Trigonal WMoCrN3 from first principles

The starting structure is that of WN (P-6m2), with 1/3 of the W replaced by Cr and 1/3 of the W replaced by Mo in one ordered arrangement.

How was it computed?
PBEsol: plane-wave DFT (VASP), gave the structure
HSE03: hybrid DFT (our DFT code), at the PBEsol geometry
SevenNet-l3i5: machine-learned potential, relaxed for itself

Computing times, on virtual CPUs of a shared Intel Xeon (Granite Rapids) server
Method | k-points | One run
PBEsol (VASP) | 7×7×7 | not given
SCAN (VASP) | 7×7×7 | not given
HSE03 (our DFT code) | 4×4×4 | 4.6 min on 4 CPUs
SevenNet-l3i5 | n/a | under 1 s on 1 CPU
One run is the wall time to compute the 12-atom cell from scratch, at fixed geometry with those k-points, plus any analysis of its bands, orbitals and charges, which differs between methods.

Bulk WMoCrN3 was computed with parallel spins. At its relaxed geometry under PBEsol, one antiparallel start ends about 15 meV per magnetic atom higher, and no other order was tried.

Where are the atoms?
The crystal is trigonal (R32). Its primitive cell in extended XYZ format, in Å:
12
Lattice="2.4305 4.2097 0 -2.4305 4.2097 0 0 -2.8065 5.5183" pbc="T T T"
N 1.613 2.818 1.398
N -0.797 1.403 1.398
N -0.817 1.415 4.121
N -0.817 4.198 1.398
N -0.797 4.21 4.121
N 1.613 2.795 4.121
Cr 0 2.806 2.759
Cr 0 0 0
Mo 0 2.806 0.02
Mo 0 2.806 5.499
W 0 5.613 2.775
W 0 0 2.743

What does the calculation predict?
Property | PBEsol | HSE03 | SevenNet-l3i5
Formation energy (eV/atom) | −0.551 | n/a | −0.335
Spin moment per atom (μB) | 0.21 | 0.45 | n/a
Volume per atom (Å³) | 9.41 | n/a | 9.71
Bulk modulus (GPa) | n/a | n/a | 314

It has no band gap in PBEsol, and the states at the Fermi level are mainly Cr d and Mo d. LDA in our DFT code has no result, as its electronic state failed the program's own checks.

What is known of its stability?
At 0 K, SevenNet-l3i5 finds it unstable, with imaginary vibration at the zone centre (down to 98i cm⁻¹).